Relaxed structures: Ga5AlN4P2

One point defect at a time was put into Ga5AlN4P2: Ga vacancy (site 1 of 5); Ga vacancy (site 2 of 5); Al-on-Ga antisite (site 4 of 5). The perfect cell has 36 atoms. Its lattice was held, and the atoms relaxed.

A neutral Ga vacancy (site 1 of 5) in Ga5AlN4P2 (P3m1), 36-atom cell, relaxed in PBE (VASP):
{"group": "P31m", "cell": {"a": 5.912, "c": 17.05}, "sites": [["Al", "1a", 0, 0, 0.4526], ["Al", "2b", "1/3", "2/3", 0.4775], ["Ga", "1a", 0, 0, 0.8356], ["Ga", "2b", "1/3", "2/3", 0.1789], ["Ga", "2b", "1/3", "2/3", 0.8367], ["Ga", "3c", 0, 0.6616, 0.3319], ["Ga", "3c", 0, 0.6705, 0.9884], ["Ga", "3c", 0, 0.674, 0.6855], ["N", "1a", 0, 0, 0.3337], ["N", "1a", 0, 0, 0.9492], ["N", "2b", "1/3", "2/3", 0.2959], ["N", "2b", "1/3", "2/3", 0.9531], ["N", "3c", 0, 0.6493, 0.4504], ["N", "3c", 0, 0.6668, 0.8011], ["P", "1a", 0, 0, 0.6129], ["P", "2b", "1/3", "2/3", 0.6207], ["P", "3c", 0, 0.7413, 0.1275]]}

A neutral Ga vacancy (site 2 of 5) in Ga5AlN4P2 (P3m1), 36-atom cell, relaxed in PBE (VASP):
{"group": "P31m", "cell": {"a": 5.912, "c": 17.05}, "sites": [["Al", "3c", 0, 0.3214, 0.466], ["Ga", "1a", 0, 0, 0.684], ["Ga", "1a", 0, 0, 0.9852], ["Ga", "2b", "1/3", "2/3", 0.3344], ["Ga", "2b", "1/3", "2/3", 0.6864], ["Ga", "2b", "1/3", "2/3", 0.984], ["Ga", "3c", 0, 0.332, 0.8346], ["Ga", "3c", 0, 0.3345, 0.1959], ["N", "1a", 0, 0, 0.4602], ["N", "1a", 0, 0, 0.8001], ["N", "2b", "1/3", "2/3", 0.4513], ["N", "2b", "1/3", "2/3", 0.802], ["N", "3c", 0, 0.3318, 0.9503], ["N", "3c", 0, 0.3837, 0.3021], ["P", "1a", 0, 0, 0.1265], ["P", "2b", "1/3", "2/3", 0.1224], ["P", "3c", 0, 0.3361, 0.617]]}

A neutral Al-on-Ga antisite (site 4 of 5) in Ga5AlN4P2 (P3m1), 36-atom cell, relaxed in PBE (VASP):
{"group": "P31m", "cell": {"a": 5.912, "c": 17.05}, "sites": [["Al", "1a", 0, 0, 0.48], ["Al", "1a", 0, 0, 0.8336], ["Al", "2b", "1/3", "2/3", 0.4811], ["Ga", "1a", 0, 0, 0.186], ["Ga", "2b", "1/3", "2/3", 0.1852], ["Ga", "2b", "1/3", "2/3", 0.8335], ["Ga", "3c", 0, 0.666, 0.3352], ["Ga", "3c", 0, 0.6683, 0.9829], ["Ga", "3c", 0, 0.669, 0.6846], ["N", "1a", 0, 0, 0.3026], ["N", "1a", 0, 0, 0.9462], ["N", "2b", "1/3", "2/3", 0.3019], ["N", "2b", "1/3", "2/3", 0.9494], ["N", "3c", 0, 0.6661, 0.4522], ["N", "3c", 0, 0.677, 0.8008], ["P", "1a", 0, 0, 0.6196], ["P", "2b", "1/3", "2/3", 0.6218], ["P", "3c", 0, 0.6675, 0.123]]}
